Trigonal Ho3Ni7C2 from first principles

The starting structure is that of Eu3Pt7B2 (R-3m), with Eu replaced by Ho, Pt replaced by Ni, and B replaced by C.

VASP relaxed the atoms and the lattice in PBE, with PBE PAW potentials (C, Ni_pv, Ho_3), a 520 eV cutoff, Gaussian smearing of 0.1 eV and 6×6×6 k-points along the computed cell's own vectors. The spins are collinear and spin–orbit coupling is left out, so no moment has an orbital part. An atom's moment is the part within a sphere round it, so the atoms' moments needn't add up to the cell's.

Computing times, on virtual CPUs of a shared server
Method | k-points | Work | Runs | Total CPU time
PBE (VASP) | 6×6×6 | 1 cell of 12 atoms, relaxed | 6 | 20 h
A total includes any relaxation, mostly from another method's geometry, and further runs for band edges, spin states, other properties or references, whose cells and meshes can differ.

The 4f electrons of Ho are frozen in the core, as in Ho³⁺, so no computed moment includes theirs. By Hund's rules the free ion has 10 μB, from spin and orbit together, and a crystal's field can lower that. The PBE formation energy is against the pure elements, each relaxed by the same method, and has no fitted corrections. In a test on known compounds, such values lay typically 0.05 eV per atom from measured enthalpies, and over 0.18 in one case of ten. It doesn't show whether the crystal is stable against other compounds.

The crystal is trigonal (R-3m). Its 12-atom cell in extended XYZ format, in Å:
12
Lattice="-2.5472 4.412 0 2.5472 4.412 0 -2.5472 -1.4707 -6.9533" pbc="T T T"
C 0 2.941 -0.022
C -2.547 4.412 -6.932
Ni -1.275 0.736 -5.633
Ni -1.272 5.148 -5.633
Ni -2.547 2.94 -5.633
Ni -1.272 6.617 -1.321
Ni -1.275 2.205 -1.321
Ni 0 4.413 -1.321
Ni -2.547 1.471 -3.477
Ho 0 2.941 -3.897
Ho -2.547 4.412 -3.056
Ho 0 0 0

Spin moments in μB, without the 4f electrons of Ho, in the same order of atoms:
PBE: 0.00 0.00 0.00 0.00 0.00 0.00 0.00 0.00 0.00 0.00 0.00 0.00

Property | Method and value
Net spin moment of the 12-atom cell, without the 4f electrons of Ho | PBE gives 0.00 μB
Formation energy | PBE gives −0.281 eV/atom
Volume | PBE gives 13.02 Å³ per atom

In PBE the state given has no atom with a moment of 0.1 μB or more, and no gap or one of under 0.1 eV. Its spins started with sizes of 1.5 μB on Ni. The crystal was first relaxed from a start with parallel spins, and two other patterns of signs were then tried at that geometry. Both ended with much the same moments as the first. An order that wasn't tried may lie lower. The relaxation kept the symmetry of the atoms and their starting spins. Any distortions of under 0.02 Å were then averaged out.